Tetragonal LaCoBi2 from first principles

LaCoBi2 was modelled from LaCoSb2 (P4/nmm) by replacing Sb by Bi.

Method
We optimised the atoms and lattice with plane-wave PBEsol in VASP, keeping the symmetry. We then ran mBEEF (VASP) on the result. For comparison we relaxed it with the machine-learned potential MACE-MPA-0.

Computing times, on virtual CPUs of a shared Intel Xeon server
Method | k-points | One run
PBEsol (VASP) | 9×9×4 | not given
mBEEF (VASP) | 9×9×4 | not given
MACE-MPA-0 | n/a | under 1 s on 1 CPU
PBEsol+DMFT (w2dynamics) | 8×8×4 | 10 min on 8 CPUs
One run is the wall time to compute the 8-atom cell from scratch, at fixed geometry with those k-points, plus any analysis of its bands, orbitals and charges, which differs between methods. DMFT's k-points and times are for primitive cells, which can have fewer atoms, and one run covers its bands and all the iterations of its loop.

The anisotropy is the energy with the spins across an axis, as a mean over such directions, less that with them along it. Here that axis is the crystal's main axis of symmetry. It is the spin-orbit part alone, with no dipolar or shape energy, for a perfectly ordered crystal at 0 K, from the magnetic force theorem on a finer k-mesh than the one listed (in the first method, 14×14×7). In tests on 17 metals, PBEsol gave the measured sign for 16, but came within a factor of two for only 10. mBEEF is a meta-GGA that was fitted to molecules, solids and adsorption together. Bulk LaCoBi2 was computed with parallel spins. At its relaxed geometry under PBEsol, one antiparallel start ends about 65 meV per magnetic atom higher, and no other order was tried.

Properties
Property | PBEsol | MACE-MPA-0 | mBEEF
Formation energy (eV/atom) | −0.471 | −0.442 | n/a
Spin moment per atom (μB) | 0.24 | n/a | 0.40
Volume per atom (Å³) | 25.09 | 26.33 | n/a
Magnetocrystalline anisotropy (positive for an easy axis), in meV/atom | 0.034 | n/a | n/a

It has no band gap in PBEsol. The hybrid HSE06 in the program VASP has no result, as it failed a test of convergence. Dynamical mean-field theory (PBEsol+DMFT in w2dynamics; U = 7.3 eV and J = 0.88 eV on Co d; no 4f states) describes the paramagnet at 600 K. Such results depend on U and J. The paramagnet is a metal whose quasiparticles are damped, so its mass enhancement is rough. It has a mass enhancement of 2.5 and unscreened d moments of up to 0.8 μB.

Stability
At 0 K, MACE-MPA-0 finds it unstable, with imaginary vibration at the zone centre (down to 37i cm⁻¹).

Structure
The crystal is tetragonal (P4/nmm). Its primitive cell in POSCAR format:
LaCoBi2
1.0
4.5226 0 0
0 4.5226 0
0 0 9.8134
Co Bi La
2 4 2
Direct
0 0 0
0.5 0.5 0
0 0 0.5
0.5 0.5 0.5
0.5 0 0.8616
0 0.5 0.1384
0.5 0 0.2285
0 0.5 0.7715